Relaxed structures: Sc3Co2Ni7

One point defect at a time was put into Sc3Co2Ni7: Ni-on-Sc antisite (16-fold site); Co-on-Ni antisite (6-fold site). The perfect cell has 36 atoms. Its lattice was held, and the atoms relaxed.

Sc3Co2Ni7 (C2/m), spin-polarized, relaxed in PBEsol:
{"group": "C2/m", "cell": {"a": 8.207, "b": 4.738, "c": 8.308, "beta": 109.22}, "sites": [["Co", "4i", 0.1661, 0.5, 0.9996], ["Ni", "2d", 0, 0.5, 0.5], ["Ni", "4i", 0.0842, 0.5, 0.2496], ["Ni", "8j", 0.1674, 0.2486, 0.7508], ["Sc", "2a", 0, 0, 0], ["Sc", "4i", 0.1389, 0, 0.4166]]}

A neutral Ni-on-Sc antisite (16-fold site) in Sc3Co2Ni7 (C2/m), 36-atom cell, spin-polarized, relaxed in PBEsol:
36
Lattice="7.1073 -4.1034 0 7.1073 4.1034 0 -2.3691 1.3678 7.845" pbc="T T T"
Co 2.393 -1.382 0.011
Sc 4.742 0.008 0.003
Sc 9.471 -0.007 0.003
Sc 0.003 -0.002 0.221
Ni 3.565 -2.058 1.969
Ni 5.932 -2.079 1.967
Ni 8.284 -2.074 1.964
Ni 2.343 0.007 1.974
Ni 7.107 0.007 1.953
Ni 11.873 0.006 1.967
Ni 3.547 2.049 1.953
Ni 5.938 2.07 1.964
Ni 8.273 2.071 1.974
Ni -0.003 0.002 3.294
Sc 4.739 -0.003 3.278
Sc 9.48 0.001 3.278
Ni 2.37 -1.368 3.917
Ni 7.103 -1.376 3.915
Ni 4.743 2.743 3.915
Sc 4.869 -2.811 4.527
Sc 2.233 1.291 4.484
Sc 7.106 1.524 4.484
Ni 1.182 -0.682 5.889
Ni 3.571 -0.695 5.877
Ni 5.925 -0.657 5.877
Ni 8.291 -0.66 5.864
Ni 0.003 1.366 5.91
Ni 4.717 1.357 5.864
Ni 9.495 1.358 5.877
Ni 3.532 3.404 5.877
Ni 5.926 3.418 5.91
Co 2.352 -1.358 7.836
Co 4.732 0.008 7.83
Co 9.466 0.002 7.83
Co 0.008 2.736 7.837
Co 4.741 2.728 7.837

A neutral Ni-on-Sc antisite (16-fold site) in Sc3Co2Ni7 (C2/m), 36-atom cell, spin-polarized, relaxed in r2SCAN (doubtful):
36
Lattice="7.1655 -4.137 0 7.1655 4.137 0 -2.3885 1.379 7.8761" pbc="T T T"
Co 2.475 -1.429 0.013
Sc 4.721 0.043 0.006
Sc 9.489 0.027 0.006
Sc 0.097 -0.056 0.31
Ni 7.169 -0.005 1.944
Ni 3.589 2.068 1.944
Ni 3.614 -2.087 1.978
Ni 5.99 -2.108 1.975
Ni 8.352 -2.097 1.971
Ni 2.381 -0.001 1.968
Ni 11.986 0.003 1.975
Ni 5.992 2.089 1.971
Ni 8.357 2.075 1.968
Ni -0.007 0.004 3.339
Sc 4.781 -0.006 3.286
Sc 9.561 0 3.286
Ni 2.396 -1.383 3.916
Ni 7.165 -1.381 3.932
Ni 4.778 2.759 3.932
Sc 2.256 1.308 4.499
Sc 7.161 1.529 4.499
Sc 4.904 -2.832 4.567
Ni 1.191 -0.688 5.899
Ni 3.59 -0.692 5.887
Ni 5.965 -0.658 5.893
Ni 8.356 -0.663 5.899
Ni 0.002 1.378 5.947
Ni 4.752 1.37 5.899
Ni 9.559 1.374 5.887
Ni 3.552 3.437 5.893
Ni 5.973 3.447 5.947
Co 2.398 -1.384 7.85
Co 7.132 -1.33 7.857
Co 4.732 -0.036 7.856
Co 9.562 0.057 7.856
Co 4.718 2.762 7.857

A neutral Co-on-Ni antisite (6-fold site) in Sc3Co2Ni7 (C2/m), 36-atom cell, spin-polarized, relaxed in PBEsol:
{"group": "C2/m", "cell": {"a": 8.207, "b": 14.215, "c": 8.308, "beta": 109.22}, "sites": [["Co", "2d", 0, 0.5, 0.5], ["Co", "4i", 0.1702, 0.5, 0.9996], ["Co", "8j", 0.1651, 0.1681, 0.9996], ["Ni", "4h", 0, 0.1666, 0.5], ["Ni", "4i", 0.083, 0.5, 0.2485], ["Ni", "8j", 0.0842, 0.1666, 0.2498], ["Ni", "8j", 0.167, 0.4164, 0.7498], ["Ni", "8j", 0.1671, 0.2506, 0.7502], ["Ni", "8j", 0.1676, 0.083, 0.7513], ["Sc", "2a", 0, 0, 0], ["Sc", "4g", 0, 0.3352, 0], ["Sc", "4i", 0.14, 0, 0.4182], ["Sc", "8j", 0.1389, 0.3337, 0.4176]]}

A neutral Co-on-Ni antisite (6-fold site) in Sc3Co2Ni7 (C2/m), 36-atom cell, spin-polarized, relaxed in r2SCAN (doubtful):
{"group": "C2/m", "cell": {"a": 8.274, "b": 14.331, "c": 8.345, "beta": 109.3}, "sites": [["Co", "2d", 0, 0.5, 0.5], ["Co", "4i", 0.1706, 0.5, 0.0002], ["Co", "8j", 0.1548, 0.1678, 0.9991], ["Ni", "4h", 0, 0.1667, 0.5], ["Ni", "4i", 0.0837, 0.5, 0.2485], ["Ni", "8j", 0.0864, 0.167, 0.2525], ["Ni", "8j", 0.1664, 0.4161, 0.7519], ["Ni", "8j", 0.1666, 0.0832, 0.753], ["Ni", "8j", 0.167, 0.2505, 0.7531], ["Sc", "2a", 0, 0, 0], ["Sc", "4g", 0, 0.3395, 0], ["Sc", "4i", 0.1402, 0, 0.4178], ["Sc", "8j", 0.1391, 0.3335, 0.4161]]}
